Relaxed structures: InSb

One point defect at a time was put into InSb: In vacancy; Sb-on-In antisite; Sb vacancy. The perfect cell has 32 atoms. Its lattice was held, and the atoms relaxed.

InSb (F-43m), relaxed in PBE (VASP):
{"group": "F-43m", "cell": {"a": 6.636}, "sites": [["In", "4a", 0, 0, 0], ["Sb", "4c", 0.25, 0.25, 0.25]]}

A neutral In vacancy in InSb (F-43m), 32-atom cell, spin-polarized, relaxed in PBE (VASP):
{"group": "I-43m", "cell": {"a": 13.272}, "sites": [["In", "6b", 0, 0, 0.5], ["In", "24g", 0.0062, 0.2433, 0.7567], ["Sb", "8c", 0.1049, 0.1049, 0.8951], ["Sb", "24g", 0.1264, 0.1264, 0.373]]}

A neutral Sb-on-In antisite in InSb (F-43m), 32-atom cell, spin-polarized, relaxed in PBE (VASP):
{"group": "I-43m", "cell": {"a": 13.272}, "sites": [["In", "6b", 0, 0, 0.5], ["In", "24g", 0.0023, 0.2514, 0.2514], ["Sb", "2a", 0, 0, 0], ["Sb", "8c", 0.1284, 0.1284, 0.8716], ["Sb", "24g", 0.1244, 0.3752, 0.6248]]}

A neutral Sb vacancy in InSb (F-43m), 32-atom cell, relaxed in PBE (VASP):
31
Lattice="6.636 6.636 -6.636 6.636 6.636 6.636 6.636 -6.636 6.636" pbc="T T T"
In 6.727 3.388 -3.353
In 9.912 6.578 -3.352
Sb 4.97 4.951 -1.659
Sb 11.606 4.958 -1.659
In 9.922 3.321 0.032
In 13.299 6.58 0.033
Sb 14.747 11.775 1.483
Sb 4.906 1.65 1.613
Sb 11.677 1.649 1.559
Sb 8.308 5.112 1.641
Sb 8.27 -1.525 1.679
Sb 11.671 8.287 1.706
Sb 15.097 5.136 1.832
In 6.922 3.068 3.027
In 13.299 3.384 3.219
In 10.053 0.071 3.307
In 9.937 6.706 3.425
In 17.05 6.434 3.786
Sb 14.878 1.65 4.913
Sb 15.02 8.293 4.912
Sb 8.189 -4.986 5.049
Sb 8.336 1.651 5.042
Sb 11.607 4.95 4.976
In 19.419 6.417 6.152
In 13.276 6.704 6.532
In 13.161 0.068 6.646
In 9.85 -3.25 6.67
In 9.912 3.39 6.735
In 16.294 3.07 6.926
Sb 11.54 1.656 8.391
In 13.296 3.319 9.929
